Relaxed structures: W2Mo2S7Se

In W2Mo2S7Se, one S atom in 14 (site 4 of 7) was replaced by P, Cl or Sb. All runs used one cell of 24 atoms, in which the atoms and the lattice relaxed.

W2Mo2S7Se (Cm), relaxed in PBE+D3(BJ) (VASP):
{"group": "Cm", "cell": {"a": 25.006, "b": 3.167, "c": 5.484, "beta": 102.64}, "sites": [["Mo", "2a", 0.123, 0.5, 0.2878], ["Mo", "2a", 0.3758, 0, 0.7086], ["S", "2a", 0.0586, 0.5, 0.8914], ["S", "2a", 0.0597, 0, 0.3934], ["S", "2a", 0.1871, 0.5, 0.0201], ["S", "2a", 0.3117, 0, 0.9794], ["S", "2a", 0.3118, 0.5, 0.4782], ["S", "2a", 0.44, 0.5, 0.6067], ["S", "2a", 0.44, 0, 0.1067], ["Se", "2a", 0.194, 0, 0.5263], ["W", "2a", 0.1229, 0, 0.791], ["W", "2a", 0.3759, 0.5, 0.2103]]}

P substituting for S (site 4 of 7) in W2Mo2S7Se (Cm), 1 in 14, relaxed in PBE+D3(BJ) (VASP):
24
Lattice="-1.1129 -3.1794 5.3889 -1.1128 3.1794 5.389 -11.2112 1.5893 -5.1274" pbc="T T T"
W -8.672 1.594 -2.743
S -10.545 1.603 -1.239
Se -7.363 1.586 -0.585
Mo -9.234 0 -0.023
Mo -9.225 3.179 -0.021
S -4.839 0 0.887
S -11.133 0 1.445
S -11.127 3.179 1.433
S -1.782 0 1.501
P -8.054 -0.001 2.081
S -8.085 3.179 2.081
W -9.785 1.585 2.645
W -3.674 0 2.982
S -5.393 -1.582 3.558
S -5.394 1.582 3.558
S -11.658 1.576 4.15
S -2.338 -1.592 4.2
S -2.338 1.592 4.2
Se -8.476 1.592 4.804
Mo -4.243 -1.591 5.682
Mo -4.244 1.591 5.681
S -5.947 0 6.267
S -2.9 0 6.892
W -4.795 0 8.37

Cl substituting for S (site 4 of 7) in W2Mo2S7Se (Cm), 1 in 14, relaxed in PBE+D3(BJ) (VASP):
24
Lattice="-1.1071 -3.1571 5.3665 -1.107 3.1591 5.3677 -11.4216 1.5779 -5.1621" pbc="T T T"
W -8.853 1.581 -2.783
S -10.741 1.553 -1.314
Se -7.522 1.581 -0.618
Mo -9.435 -0.003 -0.064
Mo -9.419 3.158 -0.088
S -4.877 0.001 0.858
S -11.324 -0.001 1.395
S -11.323 3.159 1.405
S -1.809 0.001 1.489
S -8.247 3.158 2.008
Cl -8.099 -0.003 2.12
W -9.962 1.576 2.583
W -3.711 0.002 2.958
S -5.431 -1.58 3.536
S -5.431 1.583 3.536
S -11.849 1.603 4.052
S -2.36 -1.576 4.174
S -2.359 1.58 4.174
Se -8.628 1.574 4.747
Mo -4.268 -1.575 5.648
Mo -4.269 1.579 5.648
S -5.988 0.002 6.225
S -2.912 0.002 6.855
W -4.812 0.003 8.322

Sb substituting for S (site 4 of 7) in W2Mo2S7Se (Cm), 1 in 14, spin-polarized, relaxed in PBE+D3(BJ) (VASP):
24
Lattice="-1.1128 -3.1745 5.3812 -1.1123 3.1743 5.3812 -11.5697 1.5861 -5.1948" pbc="T T T"
W -9.064 1.593 -2.815
S -10.928 1.589 -1.321
Se -7.708 1.593 -0.654
Mo -9.608 -0.001 -0.111
Mo -9.594 3.173 -0.107
S -4.864 0 0.86
S -11.491 -0.001 1.358
S -11.511 3.174 1.363
S -1.809 0 1.502
S -8.457 3.173 1.994
Sb -7.931 -0.001 2.094
W -10.177 1.58 2.566
W -3.712 0 2.971
S -5.423 -1.595 3.56
S -5.423 1.594 3.56
S -12.041 1.584 4.06
S -2.364 -1.585 4.188
S -2.365 1.584 4.188
Se -8.821 1.579 4.727
Mo -4.263 -1.586 5.673
Mo -4.263 1.585 5.674
S -5.986 0 6.249
S -2.918 -0.001 6.881
W -4.815 -0.001 8.352
